Relaxed structures: Nb3Sb

In Nb3Sb, one Nb atom in 24 was replaced by Zr or Ta. All runs used one cell of 32 atoms, in which the atoms and the lattice relaxed.

Zr substituting for Nb in Nb3Sb (Pm-3n), 1 in 24, relaxed in r2SCAN (VASP):
{"group": "I-4m2", "cell": {"a": 10.586, "c": 10.576}, "sites": [["Nb", "2a", 0, 0, 0], ["Nb", "2b", 0, 0, 0.5], ["Nb", "2c", 0, 0.5, 0.25], ["Nb", "4e", 0, 0, 0.2501], ["Nb", "4f", 0, 0.5, 0.0044], ["Nb", "16j", 0.1247, 0.2501, 0.1252], ["Nb", "16j", 0.1255, 0.2489, 0.6241], ["Sb", "8i", 0, 0.2487, 0.8752], ["Sb", "8i", 0, 0.2496, 0.3746], ["Zr", "2d", 0, 0.5, 0.75]]}

Zr substituting for Nb in Nb3Sb (Pm-3n), 1 in 24, relaxed in PBEsol (VASP):
{"group": "I-4m2", "cell": {"a": 10.498, "c": 10.487}, "sites": [["Nb", "2a", 0, 0, 0], ["Nb", "2b", 0, 0, 0.5], ["Nb", "2c", 0, 0.5, 0.25], ["Nb", "4e", 0, 0, 0.2501], ["Nb", "4f", 0, 0.5, 0.0039], ["Nb", "16j", 0.1248, 0.2501, 0.1251], ["Nb", "16j", 0.1256, 0.249, 0.6241], ["Sb", "8i", 0, 0.2487, 0.8753], ["Sb", "8i", 0, 0.2497, 0.3747], ["Zr", "2d", 0, 0.5, 0.75]]}

Ta substituting for Nb in Nb3Sb (Pm-3n), 1 in 24, relaxed in r2SCAN (VASP):
{"group": "I-4m2", "cell": {"a": 10.552, "c": 10.565}, "sites": [["Nb", "2a", 0, 0, 0], ["Nb", "2b", 0, 0, 0.5], ["Nb", "2c", 0, 0.5, 0.25], ["Nb", "4e", 0, 0, 0.2501], ["Nb", "4f", 0, 0.5, 0.001], ["Nb", "16j", 0.1249, 0.2505, 0.6253], ["Nb", "16j", 0.1249, 0.2499, 0.1249], ["Sb", "8i", 0, 0.2499, 0.375], ["Sb", "8i", 0, 0.25, 0.8752], ["Ta", "2d", 0, 0.5, 0.75]]}

Ta substituting for Nb in Nb3Sb (Pm-3n), 1 in 24, relaxed in PBEsol (VASP):
{"group": "I-4m2", "cell": {"a": 10.468, "c": 10.475}, "sites": [["Nb", "2a", 0, 0, 0], ["Nb", "2b", 0, 0, 0.5], ["Nb", "2c", 0, 0.5, 0.25], ["Nb", "4e", 0, 0, 0.2501], ["Nb", "4f", 0, 0.5, 0.001], ["Nb", "16j", 0.1249, 0.2505, 0.6253], ["Nb", "16j", 0.125, 0.25, 0.1249], ["Sb", "8i", 0, 0.2498, 0.375], ["Sb", "8i", 0, 0.2498, 0.8753], ["Ta", "2d", 0, 0.5, 0.75]]}
